Crystal record: AlV2Re (Fm-3m)

This crystal was modelled from TaW3 (Fm-3m) by replacing Ta by Al, then replacing W by Re, then replacing 66.7% of the Re by V in an ordered pattern.

How was it computed?
We optimised the atoms and lattice with plane-wave PBEsol in Quantum ESPRESSO, keeping the symmetry. For comparison we relaxed it with the machine-learned potential PET-OMAD-S.

Computing times, on virtual CPUs of a shared server
Method | k-points | One run
PBEsol (Quantum ESPRESSO) | 11×11×11 | 85 s on 1 CPU
MS2 (GPAW) | 11×11×11 | not given
PET-OMAD-S | n/a | under 1 s on 1 CPU
One run is the wall time to compute the 4-atom cell from scratch, at fixed geometry with those k-points, plus any analysis of its bands, orbitals and charges, which differs between methods.

The density of states is a broadened average over interpolated bands, and can be 20% or more from the value at the Fermi level itself.

Where are the atoms?
{"space_group": "Fm-3m (No. 225)", "abc_angstrom": [6.014, 6.014, 6.014], "angles": [90, 90, 90], "sites": [["Al", "4a", 0, 0, 0], ["V", "8c", 0.25, 0.25, 0.25], ["Re", "4b", 0, 0, 0.5]]}

What does the calculation predict?
Property | Method and value
Formation energy (eV/atom) | PBEsol gives −0.197, PET-OMAD-S gives −0.190
Volume per atom (Å³) | PBEsol gives 13.59, PET-OMAD-S gives 13.58
Bulk modulus (GPa) | PET-OMAD-S gives 210
Density of states within 0.4 eV of E_F (states/eV per atom) | PBEsol gives 1.14

It has no band gap in PBEsol, and the states at the Fermi level are mainly V d.

What is known of its stability?
At 0 K, PBEsol finds no imaginary vibration at the zone centre. Its PBEsol energy of mixing from AlRe3 and AlV3 in the Fm-3m structure is −145 meV/atom.